Relaxed structures: Zn6S5Se

In Zn6S5Se, every Zn atom was replaced by Mg or Cd. Each began in the structure of Zn6S5Se, and the atoms and the lattice relaxed within its symmetry.

Zn6S5Se (P3m1), relaxed in PBE (SIESTA):
{"group": "P3m1", "cell": {"a": 3.906, "c": 19.169}, "sites": [["S", "1a", 0, 0, 0.1253], ["S", "1b", "1/3", "2/3", 0.2892], ["S", "1b", "1/3", "2/3", 0.961], ["S", "1c", "2/3", "1/3", 0.4531], ["S", "1c", "2/3", "1/3", 0.7972], ["Se", "1a", 0, 0, 0.6239], ["Zn", "1a", 0, 0, 0.0014], ["Zn", "1a", 0, 0, 0.4929], ["Zn", "1b", "1/3", "2/3", 0.1654], ["Zn", "1b", "1/3", "2/3", 0.8371], ["Zn", "1c", "2/3", "1/3", 0.3293], ["Zn", "1c", "2/3", "1/3", 0.6741]]}

Cd6S5Se (P3m1), relaxed in PBE (SIESTA):
{"group": "P3m1", "cell": {"a": 4.233, "c": 20.741}, "sites": [["Cd", "1a", 0, 0, 0.0013], ["Cd", "1a", 0, 0, 0.494], ["Cd", "1b", "1/3", "2/3", 0.1653], ["Cd", "1b", "1/3", "2/3", 0.8368], ["Cd", "1c", "2/3", "1/3", 0.3296], ["Cd", "1c", "2/3", "1/3", 0.6729], ["S", "1a", 0, 0, 0.1254], ["S", "1b", "1/3", "2/3", 0.2895], ["S", "1b", "1/3", "2/3", 0.9611], ["S", "1c", "2/3", "1/3", 0.4538], ["S", "1c", "2/3", "1/3", 0.7967], ["Se", "1a", 0, 0, 0.6236]]}
